Relaxed structures: Mg3STe2

In Mg3STe2, a fraction x of the S atoms was replaced by Se. Every composition used one cell of 12 atoms with 2 of these sites, and the atoms and the lattice relaxed.

Mg3STe2 (Imm2), relaxed in HSE06 (VASP):
{"group": "Imm2", "cell": {"a": 4.37, "b": 13.167, "c": 6.151}, "sites": [["Mg", "2a", 0, 0, 0.9839], ["Mg", "4d", 0, 0.3483, 0.0453], ["S", "2b", 0, 0.5, 0.2786], ["Te", "4d", 0, 0.1638, 0.2705]]}

Mg3STe2 (started in Imm2), relaxed in rMS-RPBEl (VASP):
{"group": "Cm", "cell": {"a": 7.645, "b": 13.326, "c": 4.425, "beta": 125.37}, "sites": [["Mg", "2a", 0.016, 0, 0.0158], ["Mg", "4b", 0.4548, 0.1517, 0.9549], ["S", "2a", 0.2221, 0, 0.7219], ["Te", "4b", 0.2293, 0.3362, 0.7294]]}

Mg6SeSTe4 (Cm), relaxed in HSE06 (VASP):
{"group": "Cm", "cell": {"a": 7.616, "b": 13.254, "c": 7.616, "beta": 109.28}, "sites": [["Mg", "2a", 0.0037, 0, 0.0133], ["Mg", "2a", 0.4875, 0, 0.4958], ["Mg", "4b", 0.0193, 0.3427, 0.9807], ["Mg", "4b", 0.0217, 0.1515, 0.4781], ["S", "2a", 0.1381, 0, 0.362], ["Se", "2a", 0.1401, 0.5, 0.86], ["Te", "4b", 0.1352, 0.1631, 0.8634], ["Te", "4b", 0.1359, 0.3346, 0.3654]]}

Mg6SeSTe4 (Cm), relaxed in PBEsol (VASP) (doubtful: it relaxed to a cell whose proportions differ from the given one's by over 8%):
{"group": "Cm", "cell": {"a": 7.593, "b": 13.228, "c": 7.593, "beta": 109.17}, "sites": [["Mg", "2a", 0.0037, 0, 0.0139], ["Mg", "2a", 0.4869, 0, 0.4957], ["Mg", "4b", 0.0195, 0.3429, 0.9807], ["Mg", "4b", 0.0217, 0.1513, 0.478], ["S", "2a", 0.1384, 0, 0.3617], ["Se", "2a", 0.1409, 0.5, 0.8591], ["Te", "4b", 0.1351, 0.1631, 0.8635], ["Te", "4b", 0.1357, 0.3345, 0.3658]]}

Mg6SeSTe4 (Cm), relaxed in r2SCAN (VASP):
{"group": "Cm", "cell": {"a": 7.615, "b": 13.259, "c": 7.614, "beta": 109.22}, "sites": [["Mg", "2a", 0.0127, 0.5, 0.5039], ["Mg", "2a", 0.4967, 0.5, 0.9868], ["Mg", "4b", 0.4782, 0.3485, 0.522], ["Mg", "4b", 0.4805, 0.1573, 0.0193], ["S", "2a", 0.362, 0.5, 0.6381], ["Se", "2a", 0.36, 0, 0.14], ["Te", "4b", 0.3641, 0.1653, 0.6345], ["Te", "4b", 0.3647, 0.337, 0.1366]]}

Mg6SeSTe4 (Cm), relaxed in rMS-RPBEl (VASP):
{"group": "Cm", "cell": {"a": 7.716, "b": 13.419, "c": 7.716, "beta": 109.31}, "sites": [["Mg", "2a", 0.0125, 0.5, 0.5043], ["Mg", "2a", 0.4962, 0.5, 0.9868], ["Mg", "4b", 0.4783, 0.3485, 0.5219], ["Mg", "4b", 0.4808, 0.1573, 0.0192], ["S", "2a", 0.3621, 0.5, 0.6379], ["Se", "2a", 0.3601, 0, 0.1397], ["Te", "4b", 0.364, 0.1654, 0.6347], ["Te", "4b", 0.3646, 0.3369, 0.1367]]}

Mg3SeTe2 (Cm), relaxed in HSE06 (VASP):
{"group": "Cm", "cell": {"a": 7.686, "b": 13.346, "c": 4.443, "beta": 125.32}, "sites": [["Mg", "2a", 0.0015, 0, 0.0013], ["Mg", "4b", 0.4629, 0.1571, 0.963], ["Se", "2a", 0.2227, 0, 0.7226], ["Te", "4b", 0.2282, 0.3352, 0.7282]]}

Mg3SeTe2 (started in Cm), relaxed in PBEsol (VASP) (doubtful: it relaxed to a cell whose proportions differ from the given one's by over 8%):
{"group": "Imm2", "cell": {"a": 4.435, "b": 13.32, "c": 6.252}, "sites": [["Mg", "2a", 0, 0, 0.9983], ["Mg", "4d", 0, 0.343, 0.0372], ["Se", "2b", 0, 0.5, 0.2781], ["Te", "4d", 0, 0.1649, 0.2716]]}

Mg3SeTe2 (started in Cm), relaxed in r2SCAN (VASP):
{"group": "Imm2", "cell": {"a": 4.445, "b": 13.351, "c": 6.269}, "sites": [["Mg", "2b", 0, 0.5, 0.998], ["Mg", "4d", 0, 0.1571, 0.0372], ["Se", "2a", 0, 0, 0.2773], ["Te", "4d", 0, 0.3353, 0.2718]]}

Mg3SeTe2 (started in Cm), relaxed in rMS-RPBEl (VASP):
{"group": "Imm2", "cell": {"a": 4.501, "b": 13.517, "c": 6.356}, "sites": [["Mg", "2a", 0, 0, 0.9987], ["Mg", "4d", 0, 0.3428, 0.037], ["Se", "2b", 0, 0.5, 0.277], ["Te", "4d", 0, 0.1648, 0.2721]]}
